Computed properties of AgAu3GeSb3 (Pm-3m)

This crystal was built from Au4GeSb3 (Pm-3m) by replacing 25% of the Au by Ag in an ordered pattern.

How was it computed?
The geometry is from r2SCAN (VASP, 500 eV cutoff) under symmetry constraints. Values from PBEsol (VASP) and the machine-learned potential PET-OMat-S follow a separate relaxation.

Computing times, on virtual CPUs of a shared Intel Xeon server
Method | k-points | One run
r2SCAN (VASP) | 7×7×7 | not given
r2SCAN (GPAW) | 7×7×7 | 7 min on 6 CPUs
PBEsol (VASP) | 7×7×7 | not given
rMS-RPBEl (VASP) | 7×7×7 | not given
PET-OMat-S | n/a | under 1 s on 1 CPU
One run is the wall time to compute the 8-atom cell from scratch, at fixed geometry with those k-points, plus any analysis of its bands, orbitals and charges, which differs between methods.

The density of states is a broadened average over interpolated bands, and can be 20% or more from the value at the Fermi level itself.

Where are the atoms?
{"space_group": "Pm-3m (No. 221)", "abc_angstrom": [5.642, 5.642, 5.642], "angles": [90, 90, 90], "sites": [["Ge", "1b", 0.5, 0.5, 0.5], ["Sb", "3d", 0, 0, 0.5], ["Ag", "1a", 0, 0, 0], ["Au", "3c", 0, 0.5, 0.5]]}

What does the calculation predict?
Property | Method and value
Formation energy (eV/atom) | r2SCAN gives 0.095, PBEsol gives 0.049, PET-OMat-S gives 0.067
Volume per atom (Å³) | r2SCAN gives 22.45, PBEsol gives 21.87, PET-OMat-S gives 23.08
Bulk modulus (GPa) | PET-OMat-S gives 76
Density of states within 0.4 eV of E_F (states/eV per atom) | r2SCAN gives 0.45, PBEsol gives 0.46

It has no band gap in r2SCAN.

What is known of its stability?
At 0 K, PET-OMat-S finds no imaginary vibration in a supercell of 64 atoms. In r2SCAN it is unstable against its elements.